Relaxed structures from a DFT study of Si on O's site in La2O3 (P-3m1)

They can include metastable forms and reference structures, such as a clean host or a free molecule. Learned potentials proposed many of the starting structures, and made any amorphous part.

A periodic cell (La24O35Si, charge -1, atomic moments summing to 0.5 μB), relaxed in r2SCAN:
60
Lattice="7.8705 0 -6.1266 -3.9353 6.8161 -6.1266 3.9353 6.8161 6.1266" pbc="T T T"
O 1.924 5.541 -8.35
O 6.005 5.613 -8.281
Si 3.916 9.067 -7.911
La 6.287 7.782 -7.666
La 3.968 4.572 -7.639
La 1.681 7.711 -7.61
O -0.033 6.664 -6.224
O 5.896 3.375 -6.12
O -3.902 6.83 -6.114
O 3.906 6.37 -5.974
O 6.218 10.383 -6.022
La 3.943 9.097 -4.771
La 3.902 2.211 -4.597
La 7.867 2.263 -4.643
La 2.017 5.614 -4.625
La 5.815 5.636 -4.631
La -1.906 5.666 -4.618
La 7.891 9.145 -4.642
La 0.021 9.193 -4.632
La 5.97 12.447 -4.632
O 1.989 7.938 -4.11
O 5.901 7.974 -4.101
O 3.914 11.352 -4.094
O 5.846 1.075 -3.981
O 7.865 4.628 -3.983
O -1.867 7.928 -3.994
O 3.934 4.422 -3.884
O 0.033 4.517 -3.924
O 7.956 11.403 -3.924
O 3.933 9.089 -2.276
O 2 5.684 -2.195
O 5.798 5.792 -2.223
O 0.152 9.136 -2.22
O 7.85 9.113 -2.208
O 1.95 12.47 -2.194
O 3.845 2.198 -2.122
O -0.003 2.272 -2.147
O 9.841 5.805 -2.133
La 2.058 7.928 -1.568
La 5.878 8.049 -1.56
La 3.87 11.301 -1.565
La 1.895 1.082 -1.481
La 0.094 4.499 -1.486
La 3.946 4.489 -1.5
La 7.807 4.954 -1.526
La 9.825 8.057 -1.488
La -0.046 11.385 -1.496
O 0.152 6.846 -0.066
O 7.755 6.938 -0.058
O 1.943 3.432 -0.005
O 3.887 6.897 0.004
O 5.863 10.145 -0.006
O 2.053 10.235 0.002
O 5.554 3.649 0.156
La 1.942 5.748 1.515
La 5.832 5.678 1.501
La 3.935 9.089 1.502
O 3.834 4.607 2.238
O 5.86 7.944 2.216
O 1.968 8.002 2.204

A periodic cell (La24O35Si, charge +1, atomic moments summing to 0.5 μB), relaxed in r2SCAN:
60
Lattice="7.8705 0 -6.1266 -3.9353 6.8161 -6.1266 3.9353 6.8161 6.1266" pbc="T T T"
Si 4.064 7.845 -9.022
O 5.963 5.858 -8.303
O 1.837 5.795 -8.187
La 3.972 4.725 -7.618
La 1.792 7.931 -7.174
La 6.182 7.998 -7.16
O 5.922 3.819 -6.196
O 2.017 10.192 -6.189
O 5.879 10.22 -6.163
O 1.924 3.437 -6.032
O -0.174 6.992 -6.011
O 3.911 6.72 -5.916
La 7.767 2.476 -5.211
O 5.769 1.196 -5.139
La 3.839 2.331 -4.711
La 5.871 5.646 -4.559
La 2.002 5.654 -4.555
La -2.03 5.784 -4.593
La 3.956 9.103 -4.533
La 7.964 9.159 -4.48
La 5.935 12.594 -4.531
La -0.146 9.093 -4.427
O -0.041 4.586 -3.954
O 1.924 7.991 -4.003
O 5.983 7.98 -4.013
O 7.896 4.435 -3.943
O 3.907 4.488 -3.896
O 3.994 11.348 -3.932
O 7.857 11.365 -3.907
O -2.264 8.257 -3.589
O 4.098 2.144 -2.286
O 5.868 5.63 -2.211
O 2.02 5.683 -2.179
O 9.838 5.658 -2.155
O 3.968 9.061 -2.151
O 2.029 12.461 -2.225
O -0.029 2.302 -2.021
O 0.069 9.075 -2.045
O 7.889 9.142 -2.046
La 2.005 1.088 -1.588
La -0.029 4.662 -1.59
La 3.955 4.468 -1.498
La 7.864 4.525 -1.515
La 2.046 7.912 -1.466
La 5.932 7.876 -1.495
La 9.788 7.879 -1.483
La 3.926 11.317 -1.488
La 0.052 11.407 -1.459
O 7.617 6.547 -0.18
O 0.289 13.528 -0.118
O 2.096 3.351 -0.001
O 0.12 6.775 -0.008
O 3.926 6.783 -0.016
O 1.994 10.281 0.08
La 5.929 5.642 1.491
La 1.991 5.658 1.535
La 3.922 9.13 1.541
O 5.875 7.946 2.129
O 3.948 4.519 2.204
O 1.988 7.935 2.18

A periodic cell (La24O35Si, charge +3, atomic moments summing to 0.5 μB), relaxed in r2SCAN:
60
Lattice="7.8705 0 -6.1266 -3.9353 6.8161 -6.1266 3.9353 6.8161 6.1266" pbc="T T T"
Si 4.954 9.625 -9.049
O 5.935 5.794 -8.338
O 1.885 5.767 -8.199
La 2.049 8.052 -7.691
La 3.923 4.611 -7.583
La 6.061 7.733 -7.154
O 3.913 6.929 -6.241
O 2.046 10.119 -6.196
O 1.985 3.402 -6.108
O 5.81 3.506 -6.129
O 7.85 6.472 -6.054
O 7.791 13.461 -6.11
O -0.196 6.958 -6.01
O 5.964 10.328 -5.927
La 7.628 2.098 -5.456
La 3.93 2.307 -4.651
La -2.017 5.697 -4.636
La 1.978 5.694 -4.648
La -0.024 9.017 -4.561
La 7.858 9.218 -4.584
La 3.93 9.074 -4.535
La 5.937 12.531 -4.497
La 6.023 5.503 -4.441
O 5.922 7.85 -4.054
O 6.049 1.251 -3.978
O -0.002 4.55 -4.022
O 3.963 4.596 -3.958
O 3.883 11.394 -4.007
O 1.961 7.958 -3.933
O 7.97 3.911 -3.81
O -2.409 8.317 -3.846
O 7.874 11.422 -3.825
O 3.993 2.257 -2.244
O 1.993 5.682 -2.232
O 9.686 5.667 -2.242
O 7.807 9.132 -2.206
O 1.897 12.484 -2.165
O -0.063 2.214 -2.056
O 6.017 5.639 -2.093
O 3.937 9.11 -2.119
O -0.003 8.912 -2.031
La 9.685 7.871 -1.721
La 2.064 1.133 -1.606
La 0.027 4.579 -1.644
La 3.926 4.516 -1.495
La 2.011 7.899 -1.494
La 5.899 7.97 -1.512
La -0.126 11.29 -1.514
La 3.87 11.384 -1.499
La 7.851 4.716 -1.017
O 2.022 3.419 -0.119
O 3.896 6.737 0.023
O 7.893 6.895 -0.033
O 1.921 10.343 0.099
La 1.973 5.588 1.457
La 3.911 9.103 1.475
La 5.802 5.699 1.593
O 1.924 7.912 2.056
O 5.883 7.975 2.139
O 3.92 4.468 2.171

A periodic cell (La24O35Si, charge +6), relaxed in r2SCAN:
60
Lattice="7.8705 0 -6.1266 -3.9353 6.8161 -6.1266 3.9353 6.8161 6.1266" pbc="T T T"
O 5.394 8.417 -9.641
Si 4.082 9.197 -9.049
O 5.894 5.723 -8.408
O 1.817 5.806 -8.213
La 3.882 4.598 -7.645
O 4.125 9.254 -7.426
La 6.005 7.632 -7.181
La 1.824 7.999 -7.221
O 2.109 3.395 -6.147
O 5.898 3.428 -6.132
O -3.829 6.832 -6.119
O 7.845 6.391 -6.043
O 3.973 6.605 -6.045
O -0.196 7.005 -6.049
La 7.94 2.311 -5.653
O 4.248 11.335 -4.82
La 3.988 2.356 -4.678
La -2.01 5.729 -4.629
La 7.981 9.155 -4.635
La 5.977 5.546 -4.457
La 2.097 5.678 -4.531
La 3.831 9.061 -4.542
La -0.138 9.109 -4.395
La 5.979 12.864 -4.395
O 5.923 8.015 -4.229
O 0.044 4.57 -4.105
O 7.718 11.434 -4.085
O 4.012 4.541 -3.854
O 1.872 7.979 -3.861
O 7.921 3.886 -3.564
O 6.707 1.542 -3.456
O 4.073 2.171 -2.293
O 7.878 9.161 -2.31
O 2.164 12.368 -2.3
O 2.022 5.71 -2.171
O 0.084 2.26 -2.115
O 9.836 5.639 -2.086
O 3.934 9.18 -2.137
O 6.002 5.79 -2.043
La 2.161 1.033 -1.723
La 0.037 4.638 -1.728
La 9.77 7.957 -1.695
O -0.101 9.062 -1.654
La 5.953 8.101 -1.565
La 0.149 11.442 -1.474
La 3.96 4.494 -1.444
La 2.016 7.921 -1.429
La 3.961 11.344 -1.203
La 7.9 4.907 -1.103
O 2.085 3.412 0.04
O 8.17 7.137 -0.014
O 3.871 6.683 0.137
O 1.995 10.409 0.1
O 5.535 3.338 0.168
La 1.999 5.588 1.539
La 5.811 5.603 1.474
La 3.995 9.037 1.525
O 5.97 7.901 2.046
O 1.959 7.921 2.064
O 3.936 4.517 2.342

A periodic cell (La24O35Si, charge +5, atomic moments summing to 0.3 μB), relaxed in r2SCAN:
60
Lattice="7.8705 0 -6.1266 -3.9353 6.8161 -6.1266 3.9353 6.8161 6.1266" pbc="T T T"
O 5.349 8.413 -9.662
Si 4.018 9.176 -9.085
O 5.935 5.791 -8.396
O 1.842 5.795 -8.18
La 3.939 4.623 -7.605
O 4.031 9.207 -7.467
La 6.039 7.722 -7.198
La 1.807 7.979 -7.213
O 2.115 3.407 -6.111
O 5.918 3.458 -6.142
O -3.846 6.808 -6.138
O -0.21 6.996 -6.07
O 7.842 6.446 -6.049
O 4.038 6.619 -6.004
La 7.934 2.298 -5.672
La 4.021 2.332 -4.665
La -2.011 5.745 -4.635
La 7.952 9.203 -4.586
O 4.089 11.383 -4.603
La 2.118 5.651 -4.549
La 3.886 9.053 -4.543
La 6.007 5.57 -4.427
La -0.123 9.099 -4.411
La 5.983 12.785 -4.4
O 0.034 4.585 -4.099
O 5.945 7.975 -4.066
O 1.928 7.953 -3.927
O 7.804 11.462 -3.938
O 4.043 4.532 -3.848
O 7.885 3.873 -3.579
O 6.648 1.53 -3.513
O 4.062 2.167 -2.286
O 7.885 9.167 -2.251
O 2.11 12.394 -2.29
O 2.034 5.699 -2.187
O 9.789 5.661 -2.175
O 0.076 2.276 -2.128
O 3.954 9.166 -2.126
O 6.048 5.752 -1.978
O -0.028 9.004 -1.883
La 2.138 1.035 -1.734
La 0.032 4.667 -1.723
La 9.776 7.947 -1.711
La 2.036 7.917 -1.464
La 5.964 8.073 -1.533
La 0.09 11.402 -1.491
La 3.98 4.487 -1.438
La 3.935 11.354 -1.279
La 7.957 4.856 -1.053
O 2.064 3.418 0.014
O 8.237 7.102 0.015
O 3.851 6.706 0.104
O 1.965 10.416 0.077
O 5.519 3.325 0.162
La 1.981 5.61 1.511
La 5.797 5.602 1.479
La 3.986 9.066 1.503
O 5.967 7.916 2.03
O 1.965 7.942 2.052
O 3.902 4.517 2.303

A periodic cell (La24O35Si, charge +2), relaxed in r2SCAN:
60
Lattice="7.8705 0 -6.1266 -3.9353 6.8161 -6.1266 3.9353 6.8161 6.1266" pbc="T T T"
O 5.852 5.695 -8.41
O 1.915 5.773 -8.255
La 3.926 4.586 -7.728
La 5.935 7.886 -7.559
La 1.919 7.639 -6.879
O 5.849 3.559 -6.297
O 5.649 10.085 -6.277
O -3.801 6.82 -6.164
O 4.03 6.799 -6.23
O 7.78 6.826 -6.236
O -0.198 6.785 -6.101
O 2 10.247 -6.09
La 8.049 2.283 -5.04
La 3.825 2.351 -4.961
La -2.049 5.714 -4.662
La 5.913 5.492 -4.573
La 7.849 9.03 -4.607
La 3.977 9.089 -4.565
La 5.83 12.535 -4.59
La 1.868 5.526 -4.471
La -0.074 9.111 -4.509
O 5.923 1.218 -4.311
O 8.064 4.469 -4.072
O 1.942 7.875 -4.111
O 3.793 4.525 -3.972
O 5.914 7.889 -3.966
O 7.758 11.319 -4.05
O -0.103 4.484 -3.926
O 3.967 11.338 -3.917
O -2.119 8.056 -3.837
Si 5.942 2.436 -3.053
O 4.393 2.063 -2.332
O 5.897 5.669 -2.171
O 9.859 5.681 -2.162
O 3.904 9.039 -2.172
O 1.966 12.477 -2.229
O 0.042 2.23 -2.107
O 1.942 5.618 -2.105
O 0.013 9.073 -2.134
O 7.847 9.075 -2.12
La 2.098 1.095 -1.659
La 7.874 4.534 -1.553
La 5.869 7.887 -1.56
La 3.975 4.495 -1.523
La -0.116 4.566 -1.544
La 1.952 7.916 -1.506
La 9.835 7.924 -1.547
La 3.887 11.307 -1.504
La 0.021 11.364 -1.504
O 2.193 3.213 -0.081
O 7.857 6.669 -0.071
O 3.931 6.738 -0.036
O 1.977 10.196 -0.032
O 5.816 10.245 0.032
La 5.924 5.63 1.463
La 2.045 5.688 1.495
La 3.913 9.068 1.506
O 5.961 7.978 2.079
O 3.943 4.535 2.199
O 1.943 7.943 2.161

A periodic cell (La24O35Si, charge +1, atomic moments summing to 0.6 μB), relaxed in r2SCAN:
60
Lattice="7.8705 0 -6.1266 -3.9353 6.8161 -6.1266 3.9353 6.8161 6.1266" pbc="T T T"
Si 4.219 7.685 -9.136
O 6.015 5.699 -8.268
O 1.865 5.716 -8.196
La 3.965 4.698 -7.674
La 1.757 8 -7.584
La 6.198 7.943 -7.219
O 2.096 10.14 -6.279
O 5.811 10.163 -6.274
O 1.935 3.398 -6.089
O 5.812 3.552 -6.076
O -0.114 6.987 -6.09
O 3.959 6.758 -5.957
La 7.703 2.487 -5.109
La 3.854 2.371 -4.648
La -1.999 5.699 -4.606
La 2.008 5.732 -4.644
La 5.861 5.657 -4.552
La 3.945 9.096 -4.61
La -0.076 9.066 -4.521
La 7.971 9.108 -4.535
La 5.95 12.625 -4.534
O 5.735 1.261 -3.999
O 0.007 4.592 -4.006
O 1.944 8.008 -3.969
O 5.977 7.974 -4.036
O 7.857 11.31 -4.006
O 3.967 11.376 -3.973
O 7.86 4.452 -3.913
O 3.913 4.571 -3.89
O -2.088 8.075 -3.703
O 3.839 2.326 -2.167
O 9.849 5.638 -2.222
O 2.018 5.727 -2.215
O 5.911 5.698 -2.156
O 3.988 9.085 -2.188
O 1.978 12.481 -2.19
O -0.039 2.31 -2.096
O 0.066 9.085 -2.088
O 7.904 9.144 -2.137
La 1.932 1.109 -1.551
La 0.066 4.619 -1.609
La 9.802 7.876 -1.552
La 7.891 4.545 -1.497
La 3.944 4.581 -1.481
La 2.06 7.951 -1.499
La 5.953 7.968 -1.518
La 3.92 11.33 -1.507
La 0.008 11.381 -1.502
O 7.888 6.73 -0.126
O 1.958 3.458 0.036
O 0.124 6.763 -0.01
O 3.933 6.825 -0.022
O 2.016 10.248 0.062
La 1.985 5.633 1.504
La 5.942 5.683 1.504
La 3.938 9.12 1.509
O 3.991 4.513 2.136
O 5.877 7.929 2.147
O 2 7.919 2.192
O 3.918 6.79 6.003

A periodic cell (La24O35Si, charge +1, atomic moments summing to 0.6 μB), relaxed in r2SCAN:
60
Lattice="7.8705 0 -6.1266 -3.9353 6.8161 -6.1266 3.9353 6.8161 6.1266" pbc="T T T"
Si 3.657 7.758 -9.174
O 5.948 5.67 -8.308
O 1.806 5.678 -8.147
La 3.902 4.672 -7.693
La 6.043 7.929 -7.524
La 1.639 7.942 -7.259
O 5.726 10.105 -6.3
O -0.203 6.892 -6.164
O 5.854 3.453 -6.077
O 2.016 3.381 -6.037
O 4.017 6.727 -5.981
La 7.941 2.525 -5.175
La 3.955 2.313 -4.599
La 2.034 5.643 -4.622
La 5.893 5.679 -4.594
La -2.084 5.818 -4.58
La 3.978 9.071 -4.613
La 7.919 9.089 -4.608
La -0.051 9.158 -4.531
La 5.861 12.572 -4.537
O 1.941 7.968 -4.088
O 7.787 11.309 -4.079
O 7.894 4.479 -3.957
O -0.021 4.613 -4.035
O 5.958 7.962 -3.959
O 3.936 11.353 -3.971
O 3.969 4.547 -3.88
O -1.932 8.095 -3.888
O 5.971 1.263 -3.693
O 2.013 5.723 -2.236
O 9.801 5.669 -2.189
O 3.974 9.068 -2.184
O 7.884 9.156 -2.18
O 1.945 12.474 -2.226
O -0.01 2.347 -2.112
O 3.864 2.3 -2.12
O 5.975 5.716 -2.114
O 0.045 9.123 -2.135
La 1.931 1.085 -1.595
La 7.885 4.466 -1.572
La 0.034 4.651 -1.641
La 9.801 7.944 -1.55
La 3.965 4.593 -1.488
La 2.013 7.973 -1.526
La 5.955 7.997 -1.507
La 3.843 11.324 -1.48
La -0.02 11.403 -1.486
O 5.985 3.384 -0.121
O 0.014 6.828 -0.068
O 2.023 3.562 0.017
O 3.912 6.833 -0.01
O 1.995 10.175 -0.034
O 8.011 6.904 0.086
La 2.001 5.708 1.5
La 5.934 5.694 1.479
La 3.941 9.139 1.498
O 5.899 7.945 2.139
O 3.959 4.596 2.176
O 1.989 7.97 2.175
O 3.916 6.836 5.982

A periodic cell (La24O35Si, charge -2), relaxed in r2SCAN:
60
Lattice="7.8705 0 -6.1266 -3.9353 6.8161 -6.1266 3.9353 6.8161 6.1266" pbc="T T T"
O 1.846 5.679 -8.345
O 5.97 5.691 -8.309
Si 3.716 8.983 -8.25
La 3.95 4.613 -7.652
La 6.137 7.889 -7.706
La 1.678 7.68 -7.15
O 5.86 3.645 -6.271
O -0.19 6.492 -6.219
O 3.856 6.407 -5.968
O 6.154 10.34 -6.016
O 5.887 1.077 -5.028
La 7.941 2.308 -4.804
La 3.953 9.097 -4.821
La 5.787 5.62 -4.661
La 3.882 2.142 -4.612
La 1.979 5.507 -4.577
La -1.939 5.659 -4.617
La 7.867 9.112 -4.634
La -0.042 9.246 -4.6
La 5.984 12.433 -4.631
O 1.916 7.889 -4.321
O 7.862 4.697 -4.075
O -1.857 7.93 -4.063
O 5.879 7.963 -4.118
O 3.937 11.333 -4.14
O 3.891 4.336 -3.917
O 0.002 4.471 -3.861
O 7.913 11.352 -3.9
O 3.864 9.05 -2.377
O 5.741 5.74 -2.266
O 1.96 12.403 -2.303
O 2.016 5.657 -2.206
O 0.128 9.125 -2.246
O 7.807 9.11 -2.162
O 3.925 2.027 -2.147
O 9.802 5.817 -2.086
O -0.029 2.242 -2.048
La 7.782 4.823 -1.578
La 2.01 7.91 -1.572
La 5.827 7.991 -1.583
La 3.851 11.273 -1.615
La 1.9 0.987 -1.507
La 3.952 4.375 -1.549
La 0.01 4.535 -1.472
La -0.053 11.393 -1.505
La 9.767 8.061 -1.407
O 0.142 6.901 -0.114
O 7.472 6.851 -0.104
O 0.27 13.406 -0.067
O 2.019 3.442 -0.02
O 3.849 6.946 0
O 5.797 10.141 0.01
O 2.041 10.162 -0.026
O 5.566 3.611 0.135
La 5.834 5.675 1.435
La 1.938 5.783 1.505
La 3.898 9.067 1.528
O 3.809 4.647 2.224
O 5.831 7.938 2.23
O 1.939 8.006 2.221

A periodic cell (La24O35Si, charge +1, atomic moments summing to 0.5 μB), relaxed in r2SCAN:
60
Lattice="7.8705 0 -6.1266 -3.9353 6.8161 -6.1266 3.9353 6.8161 6.1266" pbc="T T T"
O 5.868 5.68 -8.395
O 1.926 5.714 -8.246
La 3.938 4.56 -7.708
La 5.935 7.896 -7.618
La 1.926 7.603 -6.901
O 5.857 3.517 -6.277
O 4.059 6.76 -6.22
O 5.712 10.111 -6.224
O -0.209 6.734 -6.125
O 1.976 10.271 -6.008
La 8.027 2.297 -4.976
La 3.848 2.3 -4.89
La -2.046 5.696 -4.663
La 5.892 5.526 -4.586
La 7.837 9.036 -4.627
La 3.976 9.105 -4.584
La 5.845 12.527 -4.601
La 1.875 5.513 -4.501
La -0.044 9.137 -4.549
O 5.95 1.2 -4.169
O 8.03 4.554 -4.157
O 1.949 7.864 -4.14
O 3.818 4.53 -3.977
O 5.905 7.9 -3.964
O 7.778 11.317 -4.025
O -0.1 4.477 -3.922
O -2.053 8.009 -3.908
O 3.967 11.348 -3.915
Si 5.976 2.452 -2.92
O 4.282 2.08 -2.363
O 5.9 5.707 -2.156
O 9.823 5.664 -2.188
O 3.897 9.046 -2.19
O 0.011 9.09 -2.178
O 1.957 12.476 -2.229
O 0.031 2.23 -2.123
O 1.946 5.615 -2.121
O 7.849 9.067 -2.135
La 2.082 1.101 -1.638
La 7.845 4.474 -1.616
La 5.867 7.91 -1.553
La 3.991 4.484 -1.541
La -0.099 4.551 -1.535
La 1.938 7.914 -1.53
La 9.828 7.907 -1.547
La 3.878 11.309 -1.509
La -0.003 11.372 -1.515
O 2.2 3.252 -0.081
O -0.054 6.883 -0.133
O 7.885 6.748 -0.007
O 3.918 6.783 -0.032
O 1.959 10.192 -0.044
O 5.827 10.214 0.044
O 0.064 13.597 -0.036
La 5.936 5.632 1.452
La 2.048 5.706 1.464
La 3.911 9.059 1.5
O 5.932 7.965 2.096
O 3.935 4.559 2.194
O 1.941 7.95 2.163

A periodic cell (La48O71Si, charge -2), relaxed in r2SCAN:
120
Lattice="-11.8058 -6.8161 0 0 -13.6322 0 -7.8705 0 12.2532" pbc="T T T"
La -7.866 -11.357 1.442
La -3.931 -4.541 1.445
La -11.801 -18.174 1.514
La -5.886 -14.775 1.458
La -9.809 -14.74 1.453
La -11.816 -11.364 1.459
La -3.966 -11.349 1.455
La -9.822 -7.985 1.454
La -5.896 -7.936 1.458
La -1.989 -7.905 1.453
La -7.815 -4.545 1.452
La -1.992 -1.176 1.453
O -7.864 -15.906 2.074
O -11.802 -15.763 2.074
O -2.081 -12.563 2.078
O -9.837 -12.452 2.104
O -5.933 -12.517 2.103
O -11.804 -9.085 2.075
O -7.828 -9.103 2.104
O -3.93 -9.084 2.077
O -9.715 -5.747 2.073
O -5.859 -5.7 2.145
O -1.965 -5.634 2.146
O -3.969 -2.292 2.145
O -5.923 -14.775 3.908
O -13.85 -14.65 3.894
O -9.751 -14.644 3.877
O -7.867 -11.357 3.887
O -11.796 -11.333 3.911
O -4.08 -11.35 3.879
O -13.831 -8.074 3.895
O -9.769 -8.081 3.877
O -5.88 -7.966 3.91
O -7.726 -4.533 3.893
O -3.931 -4.541 3.925
Si -11.801 -18.17 4.325
La -14.118 -19.505 4.541
La -11.798 -15.5 4.535
La -9.489 -5.881 4.538
La -7.901 -15.919 4.574
La -5.984 -12.535 4.592
La -13.768 -12.404 4.604
La -9.827 -12.401 4.593
La -7.79 -9.137 4.593
La -3.9 -9.109 4.576
La -11.798 -9.046 4.573
La -5.82 -5.724 4.603
La -4.008 -2.313 4.603
O -4.049 -13.68 6.099
O -7.84 -13.576 6.131
O -11.787 -13.507 6.102
O -13.786 -10.262 6.142
O -9.797 -10.273 6.129
O -5.961 -10.229 6.13
O -7.769 -6.89 6.101
O -3.956 -6.777 6.141
O -5.854 -3.402 6.14
O -14.203 -16.802 6.314
O -11.791 -7.305 6.314
O -9.41 -3.152 6.313
La -11.802 -4.544 7.494
La -15.761 -18.104 7.647
La -13.854 -14.799 7.642
La -9.762 -14.783 7.647
La -13.697 -8.008 7.642
La -9.882 -8.006 7.647
La -7.852 -4.451 7.642
La -15.737 -11.359 7.664
La -11.792 -11.417 7.67
La -7.867 -11.359 7.666
La -5.953 -7.929 7.67
La -5.853 -1.098 7.672
O -11.803 -15.91 8.188
O -13.763 -5.676 8.189
O -9.839 -5.675 8.19
O -13.78 -12.498 8.328
O -9.817 -12.493 8.345
O -5.91 -12.481 8.346
O -15.728 -9.094 8.327
O -7.872 -9.103 8.347
O -5.897 -5.667 8.327
O -15.847 -15.855 8.418
O -11.787 -9.206 8.417
O -7.77 -2.199 8.418
O -11.802 -4.543 10.031
O -15.718 -18.165 10.093
O -13.789 -14.803 10.075
O -9.837 -14.788 10.092
O -17.765 -14.735 10.148
O -15.737 -11.357 10.104
O -11.798 -11.425 10.146
O -7.868 -11.359 10.113
O -17.65 -7.913 10.148
O -13.727 -7.949 10.075
O -9.85 -7.939 10.092
O -7.89 -4.507 10.075
La -11.811 -15.922 10.683
La -17.732 -12.467 10.746
La -13.778 -12.53 10.746
La -15.701 -9.074 10.746
La -13.749 -5.676 10.682
La -9.846 -5.664 10.684
La -17.698 -19.282 10.778
La -15.782 -15.889 10.773
La -9.814 -12.517 10.776
La -11.788 -9.131 10.773
La -7.894 -9.095 10.781
La -7.835 -2.238 10.773
O -17.692 -17.032 12.221
O -11.851 -13.714 12.207
O -15.749 -13.623 12.212
O -17.693 -10.215 12.212
O -13.77 -10.235 12.212
O -9.847 -10.216 12.224
O -15.638 -6.816 12.206
O -11.789 -6.77 12.231
O -7.913 -6.725 12.207
O -13.736 -3.441 12.23
O -9.882 -3.419 12.232
O -7.868 -0.013 12.222

A periodic cell (La48O71Si), relaxed in r2SCAN:
120
Lattice="-11.8058 -6.8161 0 0 -13.6322 0 -7.8705 0 12.2532" pbc="T T T"
O -9.834 -10.174 0.019
O -3.884 -6.749 0.023
O -1.921 -3.4 0.016
O -5.922 -10.178 0.095
O -8.045 -6.679 0.154
La -11.945 -17.942 0.927
O -2.148 -12.438 0.913
La -4.058 -11.29 1.45
La -5.913 -14.774 1.509
La -9.831 -14.748 1.504
La -11.801 -11.29 1.533
La -7.901 -11.307 1.525
La -5.917 -7.914 1.526
La -1.972 -7.876 1.508
La -3.906 -4.508 1.512
La -9.883 -7.81 1.638
La -7.937 -4.527 1.589
La -1.914 -1.037 1.568
O -11.8 -15.923 2.128
O -7.9 -15.906 2.212
O -9.858 -12.479 2.163
O -5.95 -12.485 2.17
O -11.794 -9.053 2.213
O -3.94 -9.055 2.174
O -7.885 -9.041 2.192
O -5.902 -5.641 2.168
O -1.932 -5.618 2.209
O -3.921 -2.246 2.165
O -10.1 -5.402 2.496
Si -11.67 -5.575 3.322
O -9.874 -14.755 3.937
O -3.854 -11.446 3.864
O -5.846 -7.961 3.94
O -13.738 -14.767 3.975
O -5.915 -14.762 3.991
O -7.891 -11.353 3.957
O -11.789 -11.274 4
O -13.903 -7.915 3.982
O -7.788 -4.538 4.038
O -3.889 -4.532 3.962
O -9.699 -7.925 4.133
La -11.799 -15.974 4.527
La -7.894 -15.862 4.635
La -13.718 -12.475 4.633
La -9.867 -12.478 4.626
La -5.917 -12.488 4.599
La -7.794 -9.107 4.649
La -3.887 -9.132 4.583
La -11.805 -8.923 4.619
La -5.803 -5.701 4.616
La -3.964 -2.281 4.621
La -13.872 -19.377 4.915
La -9.518 -5.693 5.042
O -9.855 -16.999 6.04
O -13.731 -17.086 6.062
O -15.728 -13.633 6.112
O -11.802 -13.637 6.101
O -7.899 -13.615 6.101
O -5.848 -10.277 6.059
O -7.674 -6.834 6.131
O -3.959 -13.588 6.156
O -13.763 -10.193 6.199
O -9.846 -10.23 6.232
O -5.859 -3.389 6.199
O -11.87 -6.979 6.393
La -13.771 -14.778 7.587
La -9.861 -14.771 7.624
La -11.82 -11.338 7.641
La -9.901 -7.992 7.639
La -5.867 -7.921 7.617
La -5.884 -1.13 7.63
La -15.795 -18.175 7.676
La -7.925 -11.363 7.66
La -15.697 -11.325 7.655
La -13.75 -7.972 7.739
La -11.808 -4.548 7.656
La -7.738 -4.474 7.715
O -9.758 -5.627 8.133
O -15.751 -15.925 8.245
O -11.805 -15.913 8.275
O -13.761 -12.513 8.286
O -9.867 -12.51 8.271
O -5.958 -12.48 8.304
O -15.733 -9.086 8.341
O -7.853 -9.084 8.262
O -13.792 -5.654 8.294
O -5.843 -5.663 8.333
O -7.872 -2.227 8.293
O -11.816 -9.127 8.414
O -13.832 -14.815 9.97
O -17.665 -7.96 10.022
O -9.861 -7.84 9.984
O -15.744 -18.185 10.068
O -9.854 -14.774 10.107
O -17.692 -14.735 10.051
O -15.736 -11.334 10.122
O -11.792 -4.557 10.066
O -7.827 -4.51 10.085
O -11.836 -11.358 10.176
O -7.941 -11.324 10.218
O -13.806 -7.897 10.202
La -7.905 -8.949 10.645
La -17.71 -19.345 10.733
La -15.76 -15.918 10.734
La -11.853 -15.875 10.75
La -13.802 -12.577 10.736
La -9.929 -12.546 10.734
La -9.806 -5.617 10.726
La -17.684 -12.489 10.779
La -15.769 -9.098 10.79
La -11.786 -9.043 10.798
La -13.767 -5.615 10.774
La -7.835 -2.22 10.787
O -12.17 -13.836 12.102
O -17.63 -17.017 12.245
O -13.807 -17.038 12.235
O -15.78 -13.664 12.234
O -9.825 -9.78 12.173
O -19.388 -6.932 12.191
O -7.884 -6.783 12.194
